Relaxed structures from a DFT study of C on Nb's site in Nb2O5 (C2/c)

They can include metastable forms and reference structures, such as a clean host or a free molecule. Learned potentials proposed many of the starting structures, and made any amorphous part.

A periodic cell (CNb19O50, charge -1), relaxed in HSE06:
70
Lattice="6.3972 -7.3394 0.0298 -7.8231 -2.4465 5.3619 -4.9713 -7.3394 -5.4214" pbc="T T T"
C 2.033 -12.693 -4.077
O 1.203 -13.678 -3.989
Nb -0.805 -13.431 -4.046
Nb -3.541 -10.973 -4.017
O -1.683 -14.991 -3.379
O -1.715 -10.144 -3.378
O 2.145 -11.947 -2.984
O -4.188 -9.505 -2.835
O -7.131 -10.018 -2.629
O -0.732 -7.62 -2.554
O -0.779 -12.488 -2.536
O -3.253 -11.918 -1.968
O 3.166 -9.491 -1.97
O -3.199 -7.03 -1.818
O 0.439 -10.36 -1.372
Nb -7.794 -8.525 -1.375
O -6.023 -7.848 -1.396
Nb -1.448 -6.13 -1.377
Nb -4.176 -13.402 -1.256
O -5.978 -12.825 -1.305
Nb -1.407 -10.951 -1.333
Nb 2.206 -10.983 -1.293
Nb -4.213 -8.474 -1.33
Nb 2.175 -6.073 -1.301
O 0.409 -5.487 -1.268
O -8.746 -11.914 -0.794
O -2.414 -9.451 -0.682
O -2.431 -4.548 -0.695
O -2.481 -14.377 -0.603
O 3.992 -6.995 -0.629
O -4.896 -5.161 -0.152
O -4.915 -10.022 -0.119
O 1.465 -2.762 -0.129
O 1.493 -7.588 -0.046
O -7.915 -14.358 0.111
O -1.386 -11.926 0.121
O -7.757 -9.501 0.088
O -1.436 -2.155 0.126
O -1.403 -7.054 0.175
O -5.155 -14.898 0.258
O -10.164 -10.316 0.5
O -3.961 -2.791 0.609
O -3.899 -12.538 0.715
O -3.929 -7.67 0.728
O 2.467 -5.23 0.765
O -6.721 -11.673 1.279
Nb -8.606 -11.024 1.291
O -0.338 -9.23 1.341
Nb -2.184 -8.552 1.342
O -6.71 -6.766 1.317
Nb -2.133 -3.698 1.32
Nb -4.981 -11.018 1.354
Nb 1.418 -8.601 1.409
Nb -8.555 -6.159 1.373
Nb -4.976 -6.08 1.402
O -0.348 -4.325 1.378
O -3.147 -10.083 2.043
O -3.08 -5.221 1.999
O -9.313 -7.579 2.153
O -5.654 -9.554 2.601
O -5.568 -4.636 2.597
O 0.778 -7.126 2.714
O -2.108 -7.614 2.848
O -8.506 -5.05 2.806
O -4.631 -7.024 3.371
O -4.619 -2.101 3.358
Nb -2.805 -10.95 4.027
Nb -2.826 -6.075 4.026
O -1.026 -10.292 4.103
Nb -5.628 -3.562 4.127

A periodic cell (CNb19O50, net moment 1 μB), relaxed in HSE06:
70
Lattice="6.3972 -7.3394 0.0298 -7.8231 -2.4465 5.3619 -4.9713 -7.3394 -5.4214" pbc="T T T"
Nb -0.91 -13.397 -4.076
Nb -3.533 -10.871 -4.042
O 1.178 -13.798 -3.894
C 1.969 -12.821 -3.804
O -1.689 -14.98 -3.372
O -1.71 -10.126 -3.402
O 2.093 -12.02 -2.855
O -4.202 -9.446 -2.882
O -0.78 -12.464 -2.564
O -7.112 -10.008 -2.623
O -0.739 -7.607 -2.563
O -3.237 -11.827 -2.039
O 3.165 -9.494 -2.007
O -3.202 -7.019 -1.812
Nb -1.359 -10.907 -1.354
O 0.462 -10.321 -1.361
Nb -7.777 -8.52 -1.402
O -6.017 -7.836 -1.377
Nb -1.442 -6.125 -1.373
Nb -4.098 -13.275 -1.322
O -5.936 -12.881 -1.283
Nb -4.209 -8.461 -1.327
Nb 2.168 -6.086 -1.34
O 0.409 -5.483 -1.29
Nb 2.239 -10.873 -1.103
O -8.74 -11.935 -0.809
O -2.409 -9.435 -0.71
O -2.426 -4.536 -0.669
O -2.512 -14.365 -0.648
O 3.989 -7.001 -0.643
O 1.45 -2.743 -0.191
O -4.898 -10.054 -0.143
O 1.497 -7.579 -0.06
O -4.907 -5.165 -0.135
O -7.846 -14.405 0.107
O -1.429 -11.925 0.072
O -7.761 -9.484 0.077
O -1.436 -2.17 0.106
O -1.401 -7.048 0.17
O -5.116 -15.095 0.523
O -10.163 -10.314 0.475
O -3.961 -2.769 0.631
O -3.956 -12.628 0.662
O -3.928 -7.685 0.72
O 2.446 -5.203 0.74
O -6.726 -11.679 1.252
Nb -8.602 -10.984 1.266
Nb -4.997 -11.035 1.34
O -0.348 -9.238 1.326
Nb -2.201 -8.562 1.334
O -6.713 -6.774 1.313
Nb -2.076 -3.718 1.339
Nb 1.356 -8.514 1.449
Nb -8.547 -6.168 1.354
Nb -4.974 -6.091 1.4
O -0.312 -4.334 1.403
O -3.151 -10.096 2.025
O -3.058 -5.219 1.999
O -9.332 -7.564 2.149
O -5.665 -9.558 2.558
O -5.563 -4.632 2.572
O 0.77 -7.08 2.668
O -2.105 -7.624 2.838
O -8.511 -5.035 2.767
O -4.624 -2.083 3.338
O -4.618 -7.031 3.375
Nb -2.787 -10.947 4.014
Nb -2.806 -6.095 4.029
O -1.02 -10.274 4.096
Nb -5.616 -3.558 4.088

A periodic cell (CNb19O50, charge +3, net moment 2 μB), relaxed in DD-RSH-CAM:
70
Lattice="6.3972 -7.3394 0.0298 -7.8231 -2.4465 5.3619 -4.9713 -7.3394 -5.4214" pbc="T T T"
Nb -0.818 -13.406 -4.071
Nb -3.495 -10.946 -4.117
O -5.322 -6.609 -3.561
O -1.72 -10.055 -3.464
O -1.721 -14.958 -3.364
O -4.226 -9.498 -2.887
C -4.485 -6.085 -2.774
O 2.035 -12.176 -2.67
O -7.178 -10.019 -2.669
O -0.909 -7.55 -2.696
O -0.823 -12.396 -2.628
O -3.247 -11.807 -2.12
O 3.194 -9.51 -2.06
O -3.708 -6.84 -2.082
Nb -1.296 -5.978 -1.483
Nb -4.103 -13.251 -1.409
Nb -1.36 -10.887 -1.406
O 0.44 -10.304 -1.367
Nb -7.897 -8.569 -1.446
Nb 2.275 -6.111 -1.364
O -5.968 -12.933 -1.309
Nb -4.35 -8.72 -1.305
O -6.132 -8.016 -1.294
O 0.441 -5.468 -1.28
Nb 2.228 -10.859 -1.14
O -2.491 -9.43 -0.774
O -2.567 -14.371 -0.693
O -8.836 -11.903 -0.734
O 3.996 -7.003 -0.677
O -2.397 -4.527 -0.692
O -4.992 -10.176 -0.204
O -4.892 -5.155 -0.152
O 1.502 -2.631 -0.172
O 1.514 -7.565 -0.096
O -7.81 -14.468 0.029
O -1.471 -11.919 -0.006
O -8.061 -9.577 0.048
O -1.543 -7.085 -0.04
O -1.423 -2.163 0.068
O -10.838 -8.725 0.423
O -3.969 -12.626 0.605
O -10.721 -9.878 0.608
O -3.984 -7.726 0.575
O -3.953 -2.763 0.592
O 2.486 -5.177 0.696
Nb -2.126 -8.491 1.198
Nb -8.367 -11.089 1.273
O -0.355 -9.174 1.258
O -6.712 -6.757 1.251
Nb -4.921 -6.199 1.269
Nb -8.51 -6.136 1.28
O -0.306 -4.282 1.349
Nb -2.1 -3.719 1.303
O -6.672 -11.682 1.414
Nb -4.801 -11.048 1.378
Nb 1.391 -8.486 1.396
O -3.181 -10.082 1.908
O -3.125 -5.197 1.99
O -9.335 -7.519 2.116
O -5.686 -4.642 2.386
O -5.629 -9.544 2.543
O 0.765 -7.072 2.622
O -2.177 -7.559 2.708
O -8.522 -5.01 2.676
O -4.632 -7.005 3.322
O -4.687 -2.152 3.291
Nb -5.623 -3.742 3.847
Nb -2.757 -10.975 3.994
O -0.995 -10.347 4.01
Nb -2.815 -6.118 3.988

A periodic cell (CNb19O50, charge +2, net moment 1 μB), relaxed in DD-RSH-CAM:
70
Lattice="6.3972 -7.3394 0.0298 -7.8231 -2.4465 5.3619 -4.9713 -7.3394 -5.4214" pbc="T T T"
Nb -0.786 -13.395 -4.073
Nb -3.496 -10.951 -4.141
O -5.254 -6.59 -3.613
O -1.737 -10.067 -3.461
O -1.706 -14.933 -3.388
O -4.242 -9.499 -2.877
C -4.416 -6.072 -2.828
O 2.088 -12.163 -2.68
O -7.15 -10.001 -2.667
O -0.874 -7.543 -2.652
O -0.807 -12.4 -2.619
O -3.244 -11.812 -2.108
O 3.157 -9.498 -2.057
O -3.646 -6.829 -2.119
Nb -7.881 -8.553 -1.452
Nb -1.322 -5.97 -1.457
Nb -4.108 -13.254 -1.403
Nb -1.39 -10.884 -1.407
O 0.423 -10.31 -1.372
Nb 2.251 -6.1 -1.352
O -5.963 -12.923 -1.305
Nb -4.349 -8.685 -1.321
O -6.112 -7.96 -1.33
O 0.426 -5.454 -1.275
Nb 2.197 -10.868 -1.126
O -2.5 -9.415 -0.781
O -2.57 -14.363 -0.685
O -8.782 -11.925 -0.729
O 3.976 -7 -0.676
O -2.41 -4.515 -0.685
O -4.992 -10.137 -0.205
O 1.459 -2.713 -0.219
O 1.503 -7.552 -0.099
O -4.907 -5.119 -0.117
O -7.801 -14.472 0.038
O -1.487 -11.899 0.002
O -7.965 -9.54 0.038
O -1.562 -7.076 -0.033
O -1.448 -2.16 0.065
O -10.76 -9.12 0.252
O -10.401 -10.317 0.536
O -3.992 -12.615 0.613
O -3.997 -7.681 0.606
O -3.96 -2.747 0.594
O 2.494 -5.179 0.694
Nb -2.177 -8.494 1.23
Nb -8.453 -11.042 1.279
O -0.366 -9.147 1.26
O -6.724 -6.717 1.273
Nb -8.552 -6.145 1.28
Nb -4.953 -6.143 1.338
Nb -2.095 -3.715 1.314
O -6.709 -11.639 1.377
Nb -4.88 -11.041 1.358
Nb 1.376 -8.485 1.395
O -0.314 -4.288 1.355
O -3.214 -10.072 1.912
O -3.1 -5.191 1.998
O -9.336 -7.534 2.117
O -5.614 -4.643 2.545
O -5.643 -9.533 2.551
O 0.769 -7.059 2.618
O -2.165 -7.561 2.718
O -8.571 -5.021 2.675
O -4.641 -2.116 3.245
O -4.616 -7.014 3.332
Nb -2.839 -10.986 3.977
O -1.082 -10.334 3.964
Nb -2.833 -6.078 4.013
Nb -5.696 -3.585 3.957

A periodic cell (CNb19O50, charge +1), relaxed in DD-RSH-CAM:
70
Lattice="6.3972 -7.3394 0.0298 -7.8231 -2.4465 5.3619 -4.9713 -7.3394 -5.4214" pbc="T T T"
O 1.249 -13.917 -4.352
Nb -0.673 -13.452 -4.137
Nb -3.474 -11.003 -4.026
O -1.692 -14.993 -3.383
O -1.679 -10.117 -3.364
O -4.159 -9.564 -2.79
O -3.419 -4.525 -2.79
O -0.867 -7.499 -2.746
O -0.691 -12.527 -2.639
O -7.159 -10.043 -2.619
O -3.194 -11.984 -1.996
O 3.191 -9.405 -1.914
O -3.242 -7.096 -1.756
O -6.05 -12.822 -1.368
Nb -1.421 -11.004 -1.385
O 0.456 -10.541 -1.427
Nb -7.856 -8.548 -1.418
O -6.076 -7.961 -1.358
O 0.314 -5.538 -1.382
Nb -4.244 -13.469 -1.306
Nb -4.243 -8.559 -1.319
Nb -1.537 -6.198 -1.347
Nb 2.106 -6.055 -1.31
Nb 2.286 -10.983 -1.2
O -2.382 -9.523 -0.673
O -2.531 -14.417 -0.618
O -8.873 -11.836 -0.649
O 3.973 -6.993 -0.649
O -2.385 -4.599 -0.544
O -5.218 -15.042 -0.153
O -4.933 -10.068 -0.087
O 1.492 -7.582 -0.075
O -4.876 -5.217 -0.131
O 1.501 -2.66 -0.064
O -7.921 -14.339 0.065
O -1.454 -11.997 0.112
O -7.965 -9.568 0.06
O -1.423 -7.109 0.171
O -1.419 -2.184 0.155
O -10.971 -9.738 0.385
C -11.813 -8.793 0.378
O -3.915 -2.798 0.584
O -3.958 -12.559 0.662
O -3.954 -7.714 0.744
O 2.486 -5.217 0.705
Nb -8.399 -11.102 1.269
O -0.309 -9.191 1.35
O -6.796 -6.771 1.322
Nb -8.555 -6.058 1.283
O -6.702 -11.687 1.435
Nb -4.853 -10.992 1.402
Nb -2.12 -8.582 1.365
Nb 1.478 -8.57 1.39
Nb -4.964 -6.189 1.355
O -0.294 -4.318 1.4
Nb -2.075 -3.742 1.354
O -3.156 -10.121 2.004
O -3.16 -5.217 2.04
O -9.956 -7.372 2.261
O -5.637 -9.527 2.601
O 0.771 -7.105 2.638
O -5.651 -4.653 2.554
O -2.181 -7.602 2.83
O -8.571 -5.116 2.751
O -4.656 -2.148 3.3
O -4.683 -6.991 3.37
O -1.112 -10.398 3.875
Nb -2.886 -6.045 3.998
Nb -5.718 -3.623 3.99
Nb -2.901 -10.979 4.078

A periodic cell (CNb19O50, net moment 1 μB), relaxed in DD-RSH-CAM:
70
Lattice="6.3972 -7.3394 0.0298 -7.8231 -2.4465 5.3619 -4.9713 -7.3394 -5.4214" pbc="T T T"
O -5.269 -6.82 -4.236
Nb -0.836 -13.413 -4.097
Nb -3.542 -10.932 -4.034
O -1.687 -10.112 -3.407
O -1.695 -14.968 -3.33
O 2.12 -11.875 -2.787
O -4.167 -9.501 -2.838
O -0.801 -7.623 -2.665
O -0.716 -12.465 -2.626
O -7.137 -10.037 -2.582
O -3.244 -11.882 -2.092
O 3.24 -9.433 -2.002
O -3.234 -7.052 -1.813
Nb -1.51 -6.105 -1.468
Nb -4.13 -13.318 -1.366
Nb 2.224 -11.03 -1.353
Nb -1.347 -10.91 -1.37
Nb -7.846 -8.559 -1.378
O -5.993 -12.907 -1.304
O 0.382 -10.308 -1.298
Nb -4.211 -8.512 -1.322
O -6.073 -7.96 -1.32
Nb 2.142 -6.093 -1.34
O 0.371 -5.558 -1.299
O -2.537 -14.395 -0.657
O -8.837 -11.874 -0.671
O -2.432 -9.451 -0.675
O 3.975 -6.997 -0.665
O -2.411 -4.565 -0.668
O -4.912 -10.092 -0.139
O 1.533 -7.583 -0.063
O -4.889 -5.156 -0.116
O 1.499 -2.644 -0.111
O -1.447 -11.984 0.014
O -5.259 -15.316 0.061
O -7.846 -14.406 0.063
O -7.99 -9.568 0.101
O -1.428 -7.071 0.12
O -1.433 -2.173 0.118
O -3.943 -12.614 0.637
O -11.004 -9.849 0.586
C -11.97 -9.053 0.626
O -3.959 -7.694 0.688
O 2.48 -5.199 0.729
O -3.902 -2.726 0.766
Nb -8.348 -11.136 1.297
Nb -2.075 -8.495 1.272
O -6.706 -6.754 1.3
Nb -8.54 -6.154 1.326
Nb -4.939 -6.17 1.333
Nb -2.163 -3.672 1.342
O -6.648 -11.705 1.41
Nb -4.784 -10.995 1.372
O -0.32 -9.203 1.358
Nb 1.47 -8.579 1.4
O -0.332 -4.255 1.364
O -3.154 -10.08 1.962
O -3.127 -5.192 2.037
O -9.318 -7.575 2.133
O -5.643 -4.625 2.521
O -5.648 -9.535 2.559
O 0.786 -7.097 2.67
O -8.533 -5.059 2.72
O -2.173 -7.569 2.792
O -4.657 -6.99 3.374
O -4.664 -2.132 3.377
O -1.075 -10.37 3.929
Nb -2.888 -10.99 4.024
Nb -2.853 -6.087 4.007
Nb -5.698 -3.652 3.963

A periodic cell (CNb19O50, charge -1), relaxed in DD-RSH-CAM:
70
Lattice="6.3972 -7.3394 0.0298 -7.8231 -2.4465 5.3619 -4.9713 -7.3394 -5.4214" pbc="T T T"
Nb -0.826 -13.413 -4.053
O 1.176 -13.639 -3.971
C 2.012 -12.677 -4.048
Nb -3.541 -10.959 -4.009
O -1.685 -14.973 -3.369
O -1.714 -10.133 -3.378
O 2.135 -11.948 -2.953
O -4.175 -9.513 -2.816
O -7.147 -10.004 -2.655
O -0.799 -12.472 -2.553
O -0.758 -7.608 -2.589
O -3.259 -11.927 -1.972
O 3.165 -9.503 -1.977
O -3.201 -7.049 -1.805
O 0.438 -10.384 -1.364
Nb -7.801 -8.531 -1.385
O -6.022 -7.889 -1.388
Nb -1.462 -6.142 -1.39
Nb -4.17 -13.4 -1.253
O -5.975 -12.862 -1.304
Nb -1.403 -10.955 -1.34
Nb 2.21 -10.982 -1.279
Nb -4.211 -8.488 -1.316
Nb 2.176 -6.084 -1.3
O 0.409 -5.537 -1.272
O -8.736 -11.934 -0.797
O -2.41 -9.462 -0.678
O -2.439 -4.561 -0.693
O -2.486 -14.385 -0.595
O 3.995 -7.005 -0.624
O -4.896 -10.018 -0.097
O -4.884 -5.151 -0.129
O 1.476 -2.759 -0.113
O 1.513 -7.581 -0.025
O -7.927 -14.369 0.09
O -1.398 -11.932 0.098
O -7.766 -9.513 0.06
O -1.45 -2.169 0.098
O -1.41 -7.06 0.156
O -5.167 -14.882 0.305
O -10.143 -10.333 0.476
O -3.962 -2.78 0.603
O -3.898 -12.531 0.707
O -3.926 -7.665 0.724
O 2.465 -5.219 0.761
O -6.712 -11.644 1.279
Nb -8.6 -11.029 1.278
O -0.332 -9.194 1.344
Nb -2.184 -8.545 1.33
O -6.707 -6.729 1.316
Nb -2.138 -3.692 1.312
Nb -4.97 -11.016 1.364
Nb 1.423 -8.59 1.419
Nb -8.553 -6.146 1.367
Nb -4.968 -6.078 1.407
O -0.349 -4.287 1.375
O -3.143 -10.069 2.047
O -3.075 -5.211 2
O -9.29 -7.549 2.174
O -5.639 -9.567 2.617
O -5.55 -4.649 2.61
O 0.793 -7.132 2.734
O -2.12 -7.605 2.823
O -8.516 -5.025 2.778
O -4.633 -7.039 3.363
O -4.62 -2.113 3.351
Nb -2.804 -10.953 4.02
Nb -2.824 -6.087 4.018
Nb -5.621 -3.574 4.123
O -7.417 -2.989 4.076

A periodic cell (CNb19O50, net moment 1 μB), relaxed in DD-RSH-CAM:
70
Lattice="6.3972 -7.3394 0.0298 -7.8231 -2.4465 5.3619 -4.9713 -7.3394 -5.4214" pbc="T T T"
Nb -0.927 -13.384 -4.082
Nb -3.53 -10.86 -4.036
O 1.134 -13.784 -3.856
C 1.931 -12.839 -3.741
O -1.693 -14.959 -3.361
O -1.708 -10.109 -3.402
O -4.188 -9.451 -2.865
O 2.071 -12.042 -2.806
O -7.129 -9.992 -2.653
O -0.8 -12.439 -2.586
O -0.764 -7.59 -2.6
O -3.242 -11.824 -2.053
O 3.163 -9.509 -2.014
O -3.205 -7.034 -1.806
Nb -1.355 -10.905 -1.365
Nb -7.781 -8.527 -1.416
O -6.016 -7.878 -1.369
Nb -1.456 -6.134 -1.386
Nb -4.082 -13.269 -1.329
O -5.925 -12.925 -1.277
O 0.462 -10.34 -1.348
Nb -4.205 -8.473 -1.318
Nb 2.169 -6.097 -1.339
O 0.408 -5.531 -1.299
Nb 2.243 -10.872 -1.093
O -8.726 -11.959 -0.81
O -2.405 -9.441 -0.708
O -2.434 -4.544 -0.666
O -2.517 -14.368 -0.647
O 3.991 -7.012 -0.639
O 1.463 -2.735 -0.174
O -4.876 -10.052 -0.125
O -4.892 -5.15 -0.102
O -1.445 -11.929 0.042
O -7.772 -9.494 0.048
O 1.516 -7.569 -0.041
O -7.847 -14.425 0.089
O -1.41 -7.05 0.149
O -1.447 -2.183 0.077
O -10.141 -10.327 0.447
O -5.122 -15.116 0.604
O -3.956 -12.623 0.649
O -3.961 -2.757 0.623
O -3.925 -7.68 0.714
O 2.444 -5.188 0.732
O -6.715 -11.648 1.251
Nb -8.594 -10.985 1.251
Nb -4.983 -11.033 1.347
O -0.346 -9.198 1.327
Nb -2.206 -8.554 1.322
O -6.71 -6.736 1.31
Nb -8.545 -6.152 1.346
Nb -2.082 -3.714 1.329
Nb -4.966 -6.09 1.409
O -0.314 -4.293 1.399
Nb 1.36 -8.503 1.456
O -3.148 -10.079 2.029
O -3.047 -5.21 2.005
O -9.316 -7.531 2.163
O -5.649 -9.571 2.573
O -5.543 -4.646 2.588
O 0.789 -7.076 2.674
O -8.523 -5.009 2.736
O -2.116 -7.614 2.814
O -4.628 -2.092 3.326
O -4.619 -7.046 3.369
Nb -2.788 -10.949 4.008
Nb -2.799 -6.11 4.025
O -1.014 -10.308 4.094
Nb -5.612 -3.569 4.085
